Relaxed structures from a DFT study of Ti on Dy's site in Dy2O3 (Ia-3)

They can include metastable forms and reference structures, such as a clean host or a free molecule. Learned potentials proposed many of the starting structures, and made any amorphous part.

A periodic cell (Dy31O48Ti, charge +1), relaxed in r2SCAN:
80
Lattice="0 0 -10.5989 0 10.5989 0 10.5989 0 0" pbc="T T T"
Ti 0.002 0.013 -10.593
Dy 7.982 2.253 -10.581
Dy 2.643 2.984 -10.56
O 9.244 9.319 -9.748
O 3.833 1.381 -9.558
O 6.822 3.913 -9.564
O 1.491 6.719 -9.568
O 9.762 1.343 -9.329
O 1.273 9.755 -9.254
O 1.041 3.834 -9.22
O 6.352 6.813 -9.244
O 4.191 9.11 -9.237
O 6.72 1.034 -9.108
O 3.922 4.25 -9.101
O 9.233 6.404 -9.111
Dy 0.019 7.986 -8.351
Dy 5.324 2.657 -8.293
Dy 2.982 0.038 -7.959
Dy 7.617 5.313 -7.957
Dy 8.344 10.573 -7.987
Dy 2.306 5.325 -7.944
Dy 0.041 2.645 -7.615
Dy 5.283 7.953 -7.621
O 1.381 1.044 -6.766
O 9.24 4.245 -6.815
O 3.92 6.355 -6.79
O 6.685 9.56 -6.827
O 4.25 1.501 -6.677
O 6.355 3.812 -6.681
O 1.036 6.822 -6.688
O 9.565 9.104 -6.72
O 9.108 1.364 -6.412
O 1.499 3.923 -6.351
O 6.785 6.677 -6.359
O 3.785 9.241 -6.356
Dy 5.298 0 -5.302
Dy 2.656 2.307 -5.276
Dy 7.952 2.98 -5.317
Dy 5.298 5.299 -5.303
Dy 10.597 5.301 -5.301
Dy 2.643 7.618 -5.289
Dy 7.941 8.289 -5.325
Dy 10.598 10.598 -5.303
O 9.095 6.672 -4.254
O 6.812 1.357 -4.248
O 3.811 3.921 -4.246
O 1.49 9.235 -4.198
O 1.032 1.492 -3.88
O 9.559 3.774 -3.915
O 4.241 6.785 -3.925
O 6.348 9.098 -3.928
O 3.913 1.038 -3.779
O 6.676 4.242 -3.816
O 1.356 6.354 -3.788
O 9.218 9.556 -3.836
Dy 5.312 2.645 -2.984
Dy 10.56 7.958 -2.982
Dy 8.288 5.276 -2.659
Dy 2.249 0.017 -2.615
Dy 2.979 5.284 -2.648
Dy 7.617 10.559 -2.645
Dy 10.574 2.614 -2.257
Dy 5.274 7.941 -2.312
O 1.362 4.19 -1.493
O 6.672 6.348 -1.504
O 3.881 9.566 -1.497
O 9.32 0.848 -1.351
O 6.405 1.491 -1.366
O 4.243 3.786 -1.36
O 9.553 6.764 -1.383
O 0.856 9.244 -1.286
O 9.103 3.879 -1.036
O 3.773 6.686 -1.042
O 6.763 9.218 -1.047
O 1.341 1.274 -0.839
Dy 5.298 5.301 -0.003
Dy 10.597 5.299 -0.003
Dy 7.957 7.618 -0.041
Dy 2.61 8.346 -0.028
Dy 5.297 10.597 -0.003

A periodic cell (Dy31O48Ti, charge -1, atomic moments summing to 1.7 μB), relaxed in r2SCAN:
80
Lattice="0 0 -10.5989 0 10.5989 0 10.5989 0 0" pbc="T T T"
Dy 7.98 2.282 -10.593
Dy 2.623 2.967 -10.595
O 3.818 1.376 -9.557
O 6.796 3.928 -9.555
O 1.493 6.674 -9.566
O 9.116 9.231 -9.568
O 9.539 1.494 -9.224
O 1.043 3.821 -9.225
O 6.346 6.805 -9.232
O 4.251 9.111 -9.228
O 6.672 1.035 -9.107
O 3.927 4.257 -9.097
O 9.226 6.35 -9.112
O 1.37 9.562 -9.128
Dy 5.304 2.647 -8.299
Dy 0.007 7.986 -8.33
Dy 2.966 0.007 -7.977
Dy 2.299 5.305 -7.953
Dy 7.61 5.304 -7.96
Dy 8.326 10.596 -7.99
Dy 0.001 2.627 -7.635
Dy 5.295 7.96 -7.614
O 1.374 1.045 -6.782
O 9.228 4.253 -6.806
O 3.926 6.348 -6.796
O 6.673 9.554 -6.804
O 4.254 1.504 -6.672
O 6.346 3.806 -6.674
O 1.044 6.801 -6.678
O 9.563 9.105 -6.681
O 9.111 1.373 -6.345
O 1.501 3.928 -6.344
O 6.792 6.672 -6.349
O 3.794 9.23 -6.35
Dy 5.299 0 -5.302
Dy 10.597 0 -5.302
Dy 2.645 2.301 -5.293
Dy 7.957 2.987 -5.306
Dy 5.297 5.299 -5.303
Dy 10.598 5.299 -5.302
Dy 2.639 7.611 -5.298
Dy 7.952 8.298 -5.311
O 6.804 1.368 -4.254
O 3.804 3.927 -4.253
O 9.095 6.67 -4.26
O 1.485 9.226 -4.259
O 1.033 1.493 -3.923
O 9.553 3.797 -3.926
O 4.251 6.793 -3.929
O 6.343 9.094 -3.932
O 3.924 1.044 -3.8
O 6.67 4.252 -3.808
O 1.368 6.345 -3.798
O 9.222 9.553 -3.821
Dy 5.302 2.639 -2.991
Dy 10.596 7.972 -2.969
Dy 8.297 5.293 -2.651
Dy 2.27 0.001 -2.614
Dy 2.986 5.295 -2.643
Dy 7.63 10.591 -2.628
Dy 10.589 2.612 -2.274
Dy 5.291 7.952 -2.305
O 9.227 1.033 -1.474
O 1.37 4.249 -1.492
O 6.668 6.342 -1.507
O 3.924 9.563 -1.496
O 6.347 1.488 -1.376
O 4.249 3.793 -1.372
O 9.552 6.778 -1.379
O 1.057 9.102 -1.381
O 1.481 1.368 -1.038
O 9.103 3.924 -1.038
O 3.8 6.67 -1.048
O 6.779 9.222 -1.048
Dy 5.298 0 -0.003
Ti 10.598 0.001 -0.001
Dy 5.298 5.299 -0.003
Dy 10.597 5.299 -0.003
Dy 7.973 7.631 -0.009
Dy 2.616 8.316 -0.011

A periodic cell (Dy31O48Ti, atomic moments summing to 0.9 μB), relaxed in r2SCAN:
80
Lattice="0 0 -10.5989 0 10.5989 0 10.5989 0 0" pbc="T T T"
Dy 7.984 2.267 -10.583
Dy 2.626 2.966 -10.581
O 9.198 9.288 -9.65
O 3.821 1.375 -9.56
O 6.81 3.922 -9.556
O 1.494 6.693 -9.565
O 9.64 1.405 -9.284
O 1.04 3.822 -9.227
O 6.351 6.813 -9.239
O 4.218 9.108 -9.234
O 1.31 9.648 -9.203
O 6.69 1.036 -9.105
O 3.922 4.25 -9.103
O 9.23 6.38 -9.111
Dy 5.309 2.652 -8.295
Dy 0.015 7.986 -8.335
Dy 2.966 0.02 -7.975
Dy 7.612 5.311 -7.958
Dy 8.331 10.584 -7.988
Dy 2.304 5.31 -7.949
Dy 0.018 2.627 -7.634
Dy 5.287 7.956 -7.616
O 1.373 1.041 -6.779
O 9.235 4.247 -6.816
O 3.922 6.35 -6.794
O 6.675 9.554 -6.813
O 4.249 1.498 -6.678
O 6.349 3.808 -6.678
O 1.043 6.811 -6.68
O 9.561 9.103 -6.696
O 9.107 1.367 -6.38
O 6.79 6.675 -6.352
O 3.784 9.236 -6.355
O 1.497 3.924 -6.35
Dy 5.298 0 -5.302
Dy 10.597 0 -5.302
Dy 2.651 2.305 -5.291
Dy 7.954 2.985 -5.313
Dy 5.298 5.299 -5.302
Dy 10.598 5.299 -5.302
Dy 2.642 7.614 -5.291
Dy 7.945 8.293 -5.314
O 3.807 3.923 -4.252
O 9.098 6.674 -4.254
O 6.812 1.362 -4.249
O 1.489 9.231 -4.224
O 1.035 1.495 -3.908
O 9.553 3.787 -3.924
O 4.248 6.79 -3.926
O 6.348 9.101 -3.925
O 3.921 1.044 -3.79
O 6.674 4.249 -3.811
O 1.361 6.352 -3.788
O 9.223 9.558 -3.825
Dy 5.31 2.643 -2.988
Dy 10.579 7.971 -2.97
Dy 8.292 5.287 -2.655
Dy 2.265 0.014 -2.615
Dy 2.984 5.288 -2.646
Dy 7.63 10.578 -2.629
Dy 10.581 2.612 -2.268
Dy 5.287 7.946 -2.308
O 1.366 4.218 -1.494
O 6.675 6.348 -1.5
O 3.906 9.563 -1.499
O 9.287 0.949 -1.399
O 6.379 1.49 -1.37
O 4.245 3.785 -1.365
O 9.556 6.776 -1.378
O 0.957 9.192 -1.32
O 1.399 1.311 -0.954
O 9.102 3.905 -1.039
O 3.787 6.676 -1.047
O 6.776 9.223 -1.043
Dy 5.298 -0.001 -0.002
Ti 10.597 0 -0.002
Dy 5.298 5.299 -0.003
Dy 10.598 5.299 -0.003
Dy 7.971 7.631 -0.023
Dy 2.611 8.332 -0.021

A periodic cell (Dy31O48Ti, charge +1), relaxed in r2SCAN:
80
Lattice="0 0 -10.5989 0 10.5989 0 10.5989 0 0" pbc="T T T"
Dy 0.032 0.046 -10.581
Dy 5.292 0.01 -10.582
Dy 2.622 2.984 -10.587
Dy 7.957 7.625 -10.593
Dy 2.673 8.329 -10.566
O 9.166 9.243 -9.551
O 6.784 3.93 -9.548
O 1.501 6.712 -9.539
O 3.634 1.248 -9.368
O 9.547 1.506 -9.225
O 1.035 3.823 -9.235
O 6.316 6.827 -9.232
O 6.656 1.054 -9.102
O 3.918 4.218 -9.1
O 9.227 6.372 -9.084
O 4.203 9.229 -9.144
O 1.534 9.69 -8.964
Dy 5.283 2.633 -8.271
Dy 0.025 7.964 -8.277
Dy 8.296 0.001 -7.951
Dy 2.307 5.299 -7.951
Dy 7.606 5.299 -7.951
Ti 3 10.597 -7.952
Dy 0.026 2.634 -7.627
Dy 5.283 7.965 -7.632
O 1.534 0.912 -6.939
O 4.204 1.37 -6.759
O 9.227 4.228 -6.818
O 3.918 6.381 -6.803
O 6.656 9.545 -6.801
O 6.316 3.772 -6.671
O 1.034 6.776 -6.668
O 9.546 9.093 -6.678
O 3.63 9.35 -6.537
O 9.166 1.356 -6.35
O 1.501 3.887 -6.363
O 6.784 6.668 -6.355
Dy 2.673 2.269 -5.338
Dy 7.957 2.975 -5.31
Dy 5.294 5.306 -5.302
Dy 10.594 5.281 -5.302
Dy 2.621 7.614 -5.316
Dy 7.946 8.279 -5.302
Dy 0.032 10.554 -5.322
Dy 5.293 10.59 -5.321
O 6.777 1.353 -4.287
O 3.796 3.911 -4.273
O 9.111 6.669 -4.254
O 1.513 9.216 -4.233
O 1.055 1.49 -3.983
O 9.545 3.795 -3.934
O 4.241 6.812 -3.939
O 6.333 9.102 -3.932
O 3.931 1.029 -3.834
O 6.669 4.247 -3.815
O 1.376 6.345 -3.82
O 9.242 9.561 -3.819
Dy 5.292 2.65 -3.002
Dy 0.003 7.947 -2.976
Dy 2.318 0 -2.652
Dy 7.607 0 -2.651
Dy 2.989 5.299 -2.652
Dy 8.282 5.3 -2.652
Dy 0.003 2.653 -2.328
Dy 5.293 7.95 -2.302
O 9.242 1.039 -1.486
O 1.376 4.255 -1.483
O 6.669 6.352 -1.489
O 3.931 9.57 -1.471
O 6.333 1.499 -1.372
O 4.241 3.787 -1.364
O 9.545 6.804 -1.37
O 1.055 9.109 -1.321
O 1.513 1.383 -1.071
O 9.112 3.93 -1.051
O 3.797 6.688 -1.031
O 6.777 9.247 -1.017
Dy 7.947 2.319 -0.002
Dy 5.295 5.293 -0.002
Dy 10.594 5.318 -0.002

A periodic cell (Dy31O48Ti, charge -1), relaxed in r2SCAN:
80
Lattice="0 0 -10.5989 0 10.5989 0 10.5989 0 0" pbc="T T T"
Dy 0.073 0.093 -10.562
Dy 5.281 5.289 -10.577
Dy 7.948 7.62 -10.565
Dy 2.716 8.316 -10.573
Dy 5.322 10.544 -10.564
Dy 2.562 2.942 -10.502
O 3.817 1.302 -9.583
O 6.774 3.91 -9.549
O 1.506 6.743 -9.542
O 9.184 9.247 -9.545
O 4.376 8.994 -9.308
O 9.502 1.526 -9.233
O 0.969 3.932 -9.218
O 6.373 6.754 -9.207
O 6.68 1.034 -9.102
O 3.899 4.22 -9.088
O 9.247 6.386 -9.06
O 1.529 9.711 -9.009
Dy 5.282 2.608 -8.304
Dy 0.048 7.985 -8.276
Ti 2.622 0.493 -8.197
Dy 8.309 0.003 -7.951
Dy 2.291 5.31 -7.938
Dy 7.612 5.287 -7.946
Dy 0.068 2.602 -7.665
Dy 5.254 7.974 -7.58
O 1.392 0.954 -6.778
O 4.06 1.398 -6.839
O 9.23 4.243 -6.795
O 3.918 6.285 -6.784
O 6.706 9.552 -6.817
O 6.32 3.737 -6.669
O 1.034 6.785 -6.659
O 9.563 9.092 -6.666
O 9.134 1.355 -6.346
O 1.497 3.903 -6.344
O 6.8 6.642 -6.328
O 3.983 9.031 -6.089
Dy 5.266 10.569 -5.372
Dy 2.651 2.279 -5.309
Dy 7.967 2.969 -5.309
Dy 5.296 5.273 -5.297
Dy 10.59 5.283 -5.303
Dy 2.668 7.569 -5.262
Dy 7.942 8.28 -5.301
Dy 0 10.562 -5.281
O 6.809 1.367 -4.257
O 3.802 3.89 -4.254
O 9.108 6.671 -4.244
O 1.485 9.195 -4.224
O 1.037 1.491 -3.954
O 9.546 3.803 -3.926
O 4.269 6.72 -3.885
O 6.362 9.106 -3.928
O 3.934 1.039 -3.847
O 6.674 4.236 -3.796
O 1.359 6.306 -3.755
O 9.235 9.541 -3.796
Dy 5.298 2.623 -2.981
Dy 0.007 7.947 -2.959
Dy 2.327 10.586 -2.664
Dy 7.614 10.596 -2.655
Dy 2.998 5.253 -2.615
Dy 8.277 5.305 -2.646
Dy 0.004 2.663 -2.32
Dy 5.312 7.936 -2.321
O 9.25 1.063 -1.49
O 1.36 4.25 -1.457
O 6.666 6.336 -1.476
O 3.951 9.552 -1.524
O 6.358 1.475 -1.376
O 9.521 6.822 -1.362
O 4.255 3.772 -1.347
O 1.06 9.123 -1.325
O 1.513 1.39 -1.131
O 9.099 3.95 -1.043
O 3.797 6.668 -1.033
O 6.826 9.213 -1.049
Dy 7.936 2.316 -0.01
Dy 10.595 5.35 -0.004

A periodic cell (Dy31O48Ti, charge -1, atomic moments summing to 1.6 μB), relaxed in r2SCAN:
80
Lattice="0 0 -10.5989 0 10.5989 0 10.5989 0 0" pbc="T T T"
Dy 5.29 5.295 -10.583
Dy 10.597 5.326 -10.596
Dy 7.95 7.613 -10.573
Dy 2.685 8.323 -10.555
Dy 5.318 10.555 -10.566
Dy 0.074 0.051 -10.545
Dy 2.607 2.965 -10.544
O 3.824 1.324 -9.603
O 6.788 3.921 -9.553
O 1.507 6.699 -9.547
O 9.142 9.238 -9.548
O 4.318 9.068 -9.262
O 9.531 1.513 -9.22
O 0.997 3.872 -9.221
O 6.354 6.774 -9.214
O 6.686 1.04 -9.097
O 3.912 4.234 -9.091
O 9.239 6.365 -9.081
O 1.438 9.607 -9.063
Dy 5.288 2.62 -8.296
Dy 0.043 7.981 -8.283
Ti 2.74 0.408 -8.141
Dy 2.295 5.299 -7.941
Dy 7.609 5.299 -7.947
Dy 8.306 10.594 -7.946
Dy 0.054 2.609 -7.628
Dy 5.248 7.99 -7.591
O 1.402 0.941 -6.779
O 4.172 1.452 -6.758
O 9.238 4.232 -6.807
O 3.918 6.304 -6.789
O 6.693 9.552 -6.805
O 6.338 3.768 -6.672
O 1.038 6.782 -6.664
O 9.559 9.091 -6.663
O 9.133 1.358 -6.34
O 1.499 3.9 -6.34
O 6.792 6.653 -6.331
O 3.897 9.116 -6.187
Dy 5.26 10.575 -5.357
Dy 2.662 2.275 -5.312
Dy 7.962 2.974 -5.304
Dy 5.295 5.284 -5.301
Dy 10.596 5.287 -5.302
Dy 2.664 7.594 -5.285
Dy 7.941 8.279 -5.3
Dy 0.008 10.564 -5.285
O 6.804 1.37 -4.257
O 3.801 3.901 -4.253
O 9.105 6.663 -4.248
O 1.486 9.2 -4.223
O 1.042 1.487 -3.942
O 9.55 3.798 -3.926
O 4.261 6.751 -3.904
O 6.353 9.098 -3.928
O 3.93 1.038 -3.822
O 6.673 4.242 -3.8
O 1.359 6.311 -3.772
O 9.23 9.537 -3.796
Dy 5.301 2.627 -2.985
Dy 0.007 7.944 -2.966
Dy 2.32 10.585 -2.652
Dy 7.611 10.597 -2.653
Dy 2.996 5.276 -2.626
Dy 8.284 5.296 -2.646
Dy -0.001 2.646 -2.312
Dy 5.303 7.941 -2.312
O 9.241 1.049 -1.488
O 1.367 4.246 -1.472
O 6.669 6.333 -1.484
O 3.943 9.552 -1.507
O 6.356 1.484 -1.373
O 4.248 3.778 -1.353
O 9.533 6.805 -1.364
O 1.052 9.114 -1.344
O 1.51 1.384 -1.093
O 6.816 9.211 -1.052
O 9.103 3.935 -1.042
O 3.801 6.669 -1.032
Dy 7.947 2.306 -0.003

A periodic cell (Dy31O48Ti, charge -3), relaxed in r2SCAN:
80
Lattice="0 0 -10.5989 0 10.5989 0 10.5989 0 0" pbc="T T T"
Dy 7.947 7.655 -10.565
Dy 2.695 8.326 -10.565
Dy 5.322 10.56 -10.564
Dy 0.156 0.165 -10.476
Dy 2.492 2.934 -10.416
O 3.839 1.325 -9.678
O 6.753 3.926 -9.567
O 1.509 6.724 -9.55
O 9.161 9.272 -9.535
O 4.378 9.004 -9.316
O 9.442 1.546 -9.222
O 0.866 3.983 -9.213
O 3.894 4.369 -9.209
O 6.365 6.775 -9.232
O 6.644 1.058 -9.092
O 9.228 6.411 -9.078
O 1.506 9.624 -9.036
Ti 2.594 0.624 -8.255
Dy 5.153 2.647 -8.293
Dy 0.062 8.008 -8.289
Dy 8.284 0.022 -7.959
Dy 7.597 5.288 -7.973
Dy 2.285 5.216 -7.908
Dy 0.162 2.555 -7.7
Dy 5.243 7.97 -7.596
O 4.255 1.295 -6.781
O 9.184 4.271 -6.802
O 3.9 6.277 -6.79
O 6.703 9.528 -6.824
O 1.395 0.856 -6.749
O 6.298 3.761 -6.689
O 1.024 6.787 -6.67
O 9.555 9.098 -6.662
O 9.137 1.362 -6.348
O 6.79 6.645 -6.342
O 1.381 3.926 -6.219
O 3.98 9.007 -6.09
Dy 2.689 2.283 -5.445
Dy 5.274 10.552 -5.36
Dy 7.96 2.979 -5.341
Dy 5.282 5.272 -5.312
Dy 10.537 5.306 -5.323
Dy 2.645 7.561 -5.274
Dy 7.942 8.281 -5.308
Dy -0.001 10.584 -5.277
O 6.822 1.365 -4.262
O 3.795 3.888 -4.29
O 9.077 6.695 -4.224
O 1.485 9.199 -4.229
O 1.042 1.515 -3.983
O 3.933 1.04 -3.861
O 9.509 3.816 -3.934
O 4.252 6.724 -3.898
O 6.387 9.084 -3.917
O 6.662 4.243 -3.81
O 1.335 6.32 -3.753
O 9.232 9.544 -3.791
Dy 5.281 2.622 -3.003
Dy 0.009 7.973 -2.948
Dy 2.321 0.019 -2.682
Dy 8.261 5.318 -2.652
Dy 7.632 0.015 -2.646
Dy 2.983 5.242 -2.626
Dy -0.001 2.67 -2.342
Dy 5.296 7.95 -2.33
O 9.242 1.102 -1.498
O 1.34 4.269 -1.458
O 6.67 6.377 -1.51
O 3.949 9.566 -1.537
O 6.352 1.484 -1.39
O 4.264 3.786 -1.401
O 9.505 6.852 -1.37
O 1.071 9.146 -1.34
O 1.511 1.422 -1.186
O 9.078 3.975 -1.052
O 3.783 6.679 -1.072
O 6.823 9.23 -1.064
Dy 7.919 2.331 -0.006
Dy 5.279 5.293 -0.033
Dy 10.589 5.384 -0.015

A periodic cell (Dy31O48Ti, charge -3, atomic moments summing to 1.4 μB), relaxed in r2SCAN:
80
Lattice="0 0 -10.5989 0 10.5989 0 10.5989 0 0" pbc="T T T"
Dy 7.909 2.332 -10.592
Dy 7.945 7.646 -10.575
Dy 2.693 8.327 -10.569
Dy 5.317 10.574 -10.555
Dy 0.123 0.135 -10.51
Dy 2.518 2.948 -10.473
O 3.84 1.339 -9.652
O 6.753 3.941 -9.561
O 1.511 6.725 -9.559
O 9.159 9.264 -9.544
O 4.357 9.025 -9.31
O 9.461 1.54 -9.228
O 0.913 3.966 -9.207
O 3.872 4.305 -9.201
O 6.366 6.787 -9.229
O 6.658 1.051 -9.085
O 9.234 6.406 -9.084
O 1.474 9.616 -9.05
Dy 5.166 2.694 -8.252
Dy 0.062 7.987 -8.284
Ti 2.635 0.527 -8.235
Dy 8.29 0.017 -7.958
Dy 7.612 5.299 -7.956
Dy 2.321 5.223 -7.877
Dy 0.105 2.572 -7.683
Dy 5.244 7.991 -7.591
O 1.394 0.89 -6.764
O 4.177 1.291 -6.832
O 9.221 4.279 -6.802
O 3.889 6.379 -6.82
O 6.71 9.543 -6.817
O 6.416 3.743 -6.703
O 1.03 6.78 -6.659
O 9.556 9.088 -6.664
O 9.133 1.357 -6.351
O 1.385 3.893 -6.284
O 6.769 6.638 -6.35
O 3.976 9.052 -6.084
Dy 2.728 2.324 -5.439
Dy 5.189 5.176 -5.401
Dy 5.281 10.578 -5.375
Dy 7.975 2.98 -5.326
Dy 10.564 5.296 -5.312
Dy 2.662 7.585 -5.272
Dy 7.928 8.268 -5.312
Dy 0.008 10.588 -5.285
O 6.826 1.369 -4.255
O 3.761 3.882 -4.174
O 9.084 6.685 -4.236
O 1.48 9.208 -4.228
O 1.031 1.516 -3.972
O 3.943 1.052 -3.872
O 9.524 3.823 -3.922
O 4.243 6.713 -3.914
O 6.375 9.097 -3.927
O 6.648 4.234 -3.827
O 1.337 6.327 -3.751
O 9.227 9.546 -3.798
Dy 5.287 2.637 -2.982
Dy 0.001 7.97 -2.957
Dy 2.326 0.027 -2.696
Dy 8.248 5.311 -2.662
Dy 7.622 0.009 -2.649
Dy 2.982 5.26 -2.612
Dy 10.597 2.668 -2.337
Dy 5.292 7.943 -2.347
O 9.239 1.09 -1.493
O 1.335 4.264 -1.461
O 6.661 6.365 -1.504
O 3.946 9.571 -1.542
O 6.355 1.483 -1.38
O 4.268 3.789 -1.365
O 9.509 6.839 -1.373
O 1.063 9.148 -1.347
O 1.511 1.41 -1.171
O 3.795 6.691 -1.058
O 6.816 9.225 -1.063
O 9.071 3.969 -1.048
Dy 5.273 5.303 -0.009
Dy 10.594 5.37 -0.002

A periodic cell (Dy31O48Ti, charge -2, atomic moments summing to 0.8 μB), relaxed in r2SCAN:
80
Lattice="0 0 -10.5989 0 10.5989 0 10.5989 0 0" pbc="T T T"
Dy 5.271 5.285 -10.582
Dy 7.946 7.631 -10.563
Dy 2.696 8.32 -10.562
Dy 5.321 10.545 -10.567
Dy 0.138 0.134 -10.488
Dy 2.519 2.923 -10.453
O 3.851 1.311 -9.625
O 6.772 3.918 -9.556
O 1.502 6.723 -9.554
O 9.156 9.258 -9.537
O 4.385 8.984 -9.319
O 9.46 1.538 -9.221
O 0.925 3.969 -9.211
O 6.368 6.76 -9.209
O 6.67 1.036 -9.098
O 3.891 4.248 -9.096
O 9.233 6.389 -9.077
O 1.481 9.6 -9.034
Dy 5.26 2.611 -8.304
Dy 0.044 7.996 -8.284
Ti 2.603 0.541 -8.238
Dy 8.299 0.007 -7.95
Dy 7.611 5.287 -7.952
Dy 2.277 5.305 -7.94
Dy 0.123 2.562 -7.691
Dy 5.248 7.976 -7.585
O 4.169 1.446 -6.765
O 9.227 4.255 -6.797
O 3.913 6.287 -6.785
O 6.697 9.547 -6.814
O 1.393 0.895 -6.742
O 6.33 3.76 -6.678
O 1.033 6.789 -6.661
O 9.552 9.089 -6.661
O 9.134 1.356 -6.343
O 1.49 3.908 -6.327
O 6.793 6.647 -6.329
O 3.961 9.052 -6.115
Dy 5.263 10.581 -5.372
Dy 2.657 2.268 -5.336
Dy 7.97 2.974 -5.323
Dy 5.291 5.272 -5.303
Dy 10.585 5.282 -5.313
Dy 2.664 7.575 -5.27
Dy 7.939 8.281 -5.298
Dy 10.595 10.566 -5.281
O 6.814 1.368 -4.257
O 3.798 3.891 -4.259
O 9.103 6.673 -4.246
O 1.483 9.193 -4.226
O 1.03 1.492 -3.957
O 9.539 3.807 -3.93
O 4.263 6.726 -3.893
O 6.363 9.101 -3.924
O 3.932 1.038 -3.837
O 6.67 4.242 -3.802
O 1.355 6.31 -3.756
O 9.229 9.534 -3.788
Dy 5.293 2.624 -2.984
Dy 0.009 7.956 -2.954
Dy 2.321 10.59 -2.666
Dy 7.624 0.004 -2.648
Dy 2.991 5.247 -2.611
Dy 8.272 5.31 -2.65
Dy 0 2.659 -2.323
Dy 5.303 7.939 -2.319
O 9.247 1.078 -1.488
O 1.349 4.255 -1.457
O 6.661 6.34 -1.481
O 3.948 9.553 -1.527
O 6.354 1.473 -1.382
O 4.262 3.776 -1.357
O 9.51 6.834 -1.37
O 1.064 9.133 -1.336
O 1.518 1.402 -1.164
O 6.825 9.213 -1.061
O 9.086 3.957 -1.05
O 3.791 6.664 -1.043
Dy 7.93 2.317 -0.013
Dy 10.586 5.361 -0.012

A periodic cell (Dy31O48Ti, charge -2, atomic moments summing to 2.3 μB), relaxed in r2SCAN:
80
Lattice="0 0 -10.5989 0 10.5989 0 10.5989 0 0" pbc="T T T"
Dy 5.273 5.293 -10.584
Dy 7.946 7.623 -10.578
Dy 5.313 10.574 -10.565
Dy 0.133 0.092 -10.479
Dy 2.585 2.949 -10.518
Dy 2.661 8.334 -10.534
O 3.941 1.434 -9.72
O 6.786 3.928 -9.559
O 1.496 6.679 -9.556
O 9.124 9.24 -9.546
O 9.498 1.52 -9.21
O 0.97 3.903 -9.221
O 6.329 6.797 -9.221
O 4.254 9.141 -9.213
O 6.698 1.033 -9.095
O 3.906 4.27 -9.09
O 9.209 6.35 -9.103
O 1.379 9.502 -9.019
Dy 5.27 2.602 -8.309
Dy 0.015 7.96 -8.276
Ti 2.797 0.344 -8.209
Dy 2.284 5.297 -7.947
Dy 7.597 5.295 -7.949
Dy 8.303 10.591 -7.946
Dy 0.095 2.569 -7.651
Dy 5.233 8.008 -7.591
O 1.382 0.945 -6.753
O 9.235 4.238 -6.813
O 3.91 6.315 -6.792
O 6.689 9.548 -6.802
O 4.256 1.471 -6.715
O 6.341 3.792 -6.674
O 1.029 6.775 -6.656
O 9.54 9.075 -6.653
O 9.124 1.358 -6.337
O 1.501 3.903 -6.333
O 6.781 6.665 -6.335
O 3.895 9.121 -6.177
Dy 2.661 2.243 -5.355
Dy 5.267 10.586 -5.355
Dy 7.958 2.978 -5.32
Dy 5.284 5.281 -5.311
Dy 10.595 5.274 -5.304
Dy 2.657 7.596 -5.29
Dy 7.936 8.281 -5.292
Dy 0.02 10.569 -5.307
O 6.808 1.375 -4.251
O 3.795 3.902 -4.262
O 9.103 6.662 -4.25
O 1.486 9.196 -4.222
O 1.037 1.483 -3.944
O 9.539 3.796 -3.931
O 4.254 6.755 -3.904
O 6.354 9.098 -3.918
O 3.931 1.036 -3.815
O 6.666 4.247 -3.805
O 1.353 6.318 -3.773
O 9.229 9.534 -3.79
Dy 5.29 2.632 -2.986
Dy 0.006 7.956 -2.961
Dy 2.318 10.589 -2.655
Dy 7.622 0.002 -2.645
Dy 2.989 5.271 -2.629
Dy 8.277 5.298 -2.65
Dy -0.001 2.639 -2.318
Dy 5.293 7.946 -2.307
O 9.248 1.051 -1.476
O 1.351 4.257 -1.488
O 6.662 6.335 -1.489
O 3.939 9.549 -1.5
O 6.364 1.489 -1.384
O 4.242 3.793 -1.364
O 9.524 6.812 -1.373
O 1.054 9.127 -1.335
O 1.514 1.398 -1.139
O 9.091 3.937 -1.054
O 6.815 9.209 -1.063
O 3.79 6.675 -1.029
Dy 7.945 2.304 -0.004
Dy 10.588 5.327 -0.007
